Crystal record: Cu4ZrSnSe6 (Cm)

Cu4ZrSnSe6 was built from Cu2SnS3 (Imm2) by replacing 50% of the Sn by Zr in an ordered pattern, then replacing S by Se.

How was it computed?
r2SCAN: meta-GGA DFT (VASP), gave the structure
HSE06: hybrid DFT (VASP), at the r2SCAN geometry
PBEsol: plane-wave DFT (GPAW), relaxed for itself

Computing times, on virtual CPUs of a shared Intel Xeon server
Method | k-points | One run
r2SCAN (VASP) | 5×6×6 | not given
r2SCAN (GPAW) | 5×6×6 | 19 min on 8 CPUs
PBEsol (GPAW) | 5×6×6 | 7.3 min on 8 CPUs
HSE06 (VASP) | 3×3×3 | not given
One run is the wall time to compute the 12-atom cell from scratch, at fixed geometry with those k-points, plus any analysis of its bands, orbitals and charges, which differs between methods.

Where are the atoms?
data_Cu4ZrSnSe6
_symmetry_space_group_name_H-M 'Cm'
_symmetry_Int_Tables_number 8
_cell_length_a 7.022
_cell_length_b 11.945
_cell_length_c 6.995
_cell_angle_alpha 90
_cell_angle_beta 108.05
_cell_angle_gamma 90
loop_
_atom_site_label
_atom_site_fract_x
_atom_site_fract_y
_atom_site_fract_z
Se1 0.6114 0 0.877
Se2 0.1234 0 0.385
Se3 0.1378 0.1704 0.8642
Se4 0.1407 0.3209 0.3604
Cu1 0.498 0.3293 0.5012
Cu2 0.0013 0.3258 0.0004
Zr1 0.0031 0 0.9926
Sn1 0.5173 0 0.4824

Zr has 4 Se at 2.52 to 2.62 Å; Cu has 4 Se at 2.40 to 2.47 Å; Sn has 4 Se at 2.55 to 2.64 Å.

What does the calculation predict?
Property | Method and value
Band gap (eV) | r2SCAN gives 0.03, HSE06 gives 0.65, PBEsol gives 0.00
Formation energy (eV/atom) | r2SCAN gives −0.540, PBEsol gives −0.410
Volume per atom (Å³) | r2SCAN gives 23.24, PBEsol gives 22.67

The r2SCAN gap is so narrow that the bands may be crossed or inverted.

What is known of its stability?
At 0 K, the machine-learned potential MACE-MPA-0 finds no imaginary vibration in a supercell of 24 atoms.